Relaxed structures: Si5C3

Hydrostatic pressure was applied to Si5C3. The atoms and the lattice relaxed at each pressure.

Si5C3 (Pm), unstable to distortion according to a learned potential, relaxed in r2SCAN (VASP):
{"group": "Pm", "cell": {"a": 4.992, "b": 2.764, "c": 6.939, "beta": 102.74}, "sites": [["C", "1a", 0.3443, 0, 0.1427], ["C", "1b", 0.2076, 0.5, 0.1999], ["C", "1b", 0.8934, 0.5, 0.1276], ["Si", "1a", 0.3323, 0, 0.8668], ["Si", "1a", 0.7355, 0, 0.2388], ["Si", "1a", 0.95, 0, 0.5969], ["Si", "1b", 0.3137, 0.5, 0.4912], ["Si", "1b", 0.7232, 0.5, 0.8362]]}

Si5C3 (Pm), unstable to distortion according to a learned potential, relaxed in PBEsol (Quantum ESPRESSO):
{"group": "Pm", "cell": {"a": 4.951, "b": 2.723, "c": 7.025, "beta": 103.14}, "sites": [["C", "1a", 0.3414, 0, 0.1429], ["C", "1b", 0.2084, 0.5, 0.1979], ["C", "1b", 0.8952, 0.5, 0.1289], ["Si", "1a", 0.3238, 0, 0.8662], ["Si", "1a", 0.7342, 0, 0.2388], ["Si", "1a", 0.9403, 0, 0.5912], ["Si", "1b", 0.3246, 0.5, 0.4904], ["Si", "1b", 0.7321, 0.5, 0.8438]]}

Si5C3 (Pm), at 3 GPa, relaxed in r2SCAN (VASP):
{"group": "Pm", "cell": {"a": 4.963, "b": 2.744, "c": 6.887, "beta": 102.82}, "sites": [["C", "1a", 0.3449, 0, 0.143], ["C", "1b", 0.2085, 0.5, 0.2003], ["C", "1b", 0.8937, 0.5, 0.1266], ["Si", "1a", 0.3309, 0, 0.8658], ["Si", "1a", 0.7358, 0, 0.2395], ["Si", "1a", 0.9469, 0, 0.5967], ["Si", "1b", 0.3153, 0.5, 0.4933], ["Si", "1b", 0.724, 0.5, 0.8348]]}

Si5C3 (Pm), at 3 GPa, relaxed in PBEsol (Quantum ESPRESSO):
{"group": "Pm", "cell": {"a": 4.922, "b": 2.706, "c": 6.965, "beta": 103.12}, "sites": [["C", "1a", 0.3417, 0, 0.1432], ["C", "1b", 0.2087, 0.5, 0.1981], ["C", "1b", 0.8949, 0.5, 0.1282], ["Si", "1a", 0.3237, 0, 0.8653], ["Si", "1a", 0.7341, 0, 0.2398], ["Si", "1a", 0.938, 0, 0.591], ["Si", "1b", 0.3261, 0.5, 0.4921], ["Si", "1b", 0.7328, 0.5, 0.8424]]}

Si5C3 (Pm), at 6 GPa, relaxed in r2SCAN (VASP):
{"group": "Pm", "cell": {"a": 4.932, "b": 2.726, "c": 6.843, "beta": 102.82}, "sites": [["C", "1a", 0.3456, 0, 0.1435], ["C", "1b", 0.2093, 0.5, 0.2005], ["C", "1b", 0.8941, 0.5, 0.1259], ["Si", "1a", 0.3299, 0, 0.865], ["Si", "1a", 0.7364, 0, 0.2398], ["Si", "1a", 0.9436, 0, 0.596], ["Si", "1b", 0.3165, 0.5, 0.4947], ["Si", "1b", 0.7247, 0.5, 0.8347]]}

Si5C3 (Pm), at 6 GPa, relaxed in PBEsol (Quantum ESPRESSO):
{"group": "Pm", "cell": {"a": 4.895, "b": 2.689, "c": 6.917, "beta": 103.03}, "sites": [["C", "1a", 0.3423, 0, 0.1436], ["C", "1b", 0.2091, 0.5, 0.1984], ["C", "1b", 0.8952, 0.5, 0.1271], ["Si", "1a", 0.3226, 0, 0.8645], ["Si", "1a", 0.7345, 0, 0.2403], ["Si", "1a", 0.936, 0, 0.5911], ["Si", "1b", 0.3275, 0.5, 0.4934], ["Si", "1b", 0.7328, 0.5, 0.8415]]}

Si5C3 (Pm), at 12 GPa, relaxed in r2SCAN (VASP):
{"group": "Pm", "cell": {"a": 4.879, "b": 2.692, "c": 6.771, "beta": 102.83}, "sites": [["C", "1a", 0.3465, 0, 0.1439], ["C", "1b", 0.2107, 0.5, 0.201], ["C", "1b", 0.8946, 0.5, 0.1248], ["Si", "1a", 0.3274, 0, 0.8633], ["Si", "1a", 0.7369, 0, 0.2404], ["Si", "1a", 0.9381, 0, 0.5948], ["Si", "1b", 0.3193, 0.5, 0.4972], ["Si", "1b", 0.7267, 0.5, 0.8346]]}

Si5C3 (Pm), at 12 GPa, relaxed in PBEsol (Quantum ESPRESSO):
{"group": "Pm", "cell": {"a": 4.844, "b": 2.66, "c": 6.831, "beta": 102.89}, "sites": [["C", "1a", 0.3429, 0, 0.1438], ["C", "1b", 0.2095, 0.5, 0.1989], ["C", "1b", 0.895, 0.5, 0.1258], ["Si", "1a", 0.3215, 0, 0.8631], ["Si", "1a", 0.7344, 0, 0.2416], ["Si", "1a", 0.9327, 0, 0.5907], ["Si", "1b", 0.33, 0.5, 0.4956], ["Si", "1b", 0.7339, 0.5, 0.8404]]}
